Crystal record: Ge4SnTe5 (R-3m)

Ge4SnTe5 was built from Pb4SnTe5 (R-3m) by replacing Pb by Ge.

How was it computed?
We optimised the atoms and lattice with plane-wave r2SCAN in our DFT code, keeping the symmetry. We then ran the hybrid HSE06 (our DFT code) and the hybrid HISS+SOC (our DFT code) on the result. For comparison we relaxed it with PBEsol (our DFT code).

Computing times, on virtual CPUs of a shared AMD EPYC server
Method | k-points | One run
r2SCAN (our DFT code) | 10×10×10 | 2.4 min on 2 CPUs
r2SCAN (VASP) | 10×10×10 | not given
PBEsol (our DFT code) | 10×10×10 | 74 s on 2 CPUs
HLE17 (VASP) | 10×10×10 | not given
r2SCAN+rVV10 (VASP) | 10×10×10 | not given
HSE06 (our DFT code) | 5×5×5 | 41 s on 8 CPUs
HISS+SOC (our DFT code) | 5×5×5 | 3.2 min on 16 CPUs
One run is the wall time to compute the 10-atom cell from scratch, at fixed geometry with those k-points, plus any analysis of its bands, orbitals and charges, which differs between methods.

A machine-learned potential finds that this structure, once disturbed, distorts and gains at least 19 meV per atom. HISS is a doubly range-separated hybrid on PBE, with exact exchange only at middle range.

Where are the atoms?
data_Ge4SnTe5
_symmetry_space_group_name_H-M 'R-3m'
_symmetry_Int_Tables_number 166
_cell_length_a 4.273
_cell_length_b 4.273
_cell_length_c 52.516
_cell_angle_alpha 90
_cell_angle_beta 90
_cell_angle_gamma 120
loop_
_atom_site_label
_atom_site_fract_x
_atom_site_fract_y
_atom_site_fract_z
Sn1 0 0 0
Te1 0 0 0.5
Te2 0 0 0.1018
Te3 0 0 0.2963
Ge1 0 0 0.1991
Ge2 0 0 0.4027

Sn has 6 Te at 3.14 Å; Ge has 6 Te at 3.00 Å.

What does the calculation predict?
Property | Method and value
Band gap (eV) | r2SCAN gives 0.06, HSE06 gives 0.32, PBEsol gives 0.06, HISS+SOC gives 0.16
Formation energy (eV/atom) | r2SCAN gives −0.045, PBEsol gives −0.127
Volume per atom (Å³) | r2SCAN gives 27.68, PBEsol gives 26.73
Highest TO phonon at Γ (cm⁻¹) | PBEsol gives 160

The r2SCAN gap is so narrow that the bands may be crossed or inverted. HLE17 in the program VASP disagrees on the band gap, giving 0.59 eV.

What is known of its stability?
The polar vibrations of monochalcogenides of Ge, Sn or Pb are sensitive to the pseudopotential, the basis and, with a narrow gap or none, the k-mesh. Under one functional, two programs can differ on them by tens of cm⁻¹, and even on whether the cell is stable, so a difference between methods needn't come from the functional. At 0 K, PBEsol finds it unstable, with imaginary vibration at the zone centre (down to 64i cm⁻¹).